Relaxed structures: In

Films of In with (001) faces were cut to different thicknesses. Each has the bulk's composition, and bare surfaces. The in-plane lattice was held at the bulk's, and all atoms relaxed.

In (I4/mmm), relaxed in PBE (GPAW) (doubtful: the cell's symmetry or starting geometry may have kept it from a lower structure):
{"group": "I4/mmm", "cell": {"a": 3.451, "c": 4.553}, "sites": [["In", "2a", 0, 0, 0]]}

The (001) surface of In (I4/mmm), 4.6 Å film, relaxed in PBE (GPAW):
2
Lattice="3.4503 0 0 0 3.4503 0 0 0 15.2863" pbc="T T F"
In 1.725 1.725 6.545
In 0 0 8.741

The (001) surface of In (I4/mmm), 9.1 Å film, relaxed in PBE (GPAW):
4
Lattice="3.4503 0 0 0 3.4503 0 0 0 19.8589" pbc="T T F"
In 1.725 1.725 6.437
In 0 0 8.755
In 1.725 1.725 11.104
In 0 0 13.422

The (001) surface of In (I4/mmm), 13.7 Å film, relaxed in PBE (GPAW):
6
Lattice="3.4503 0 0 0 3.4503 0 0 0 24.4314" pbc="T T F"
In 1.725 1.725 6.437
In 0 0 8.697
In 1.725 1.725 11.017
In 0 0 13.414
In 1.725 1.725 15.734
In 0 0 17.995

The (001) surface of In (I4/mmm), 18.3 Å film, relaxed in PBE (GPAW):
8
Lattice="3.4503 0 0 0 3.4503 0 0 0 29.004" pbc="T T F"
In 1.725 1.725 6.393
In 0 0 8.72
In 1.725 1.725 11.033
In 0 0 13.35
In 1.725 1.725 15.654
In 0 0 17.971
In 1.725 1.725 20.284
In 0 0 22.611
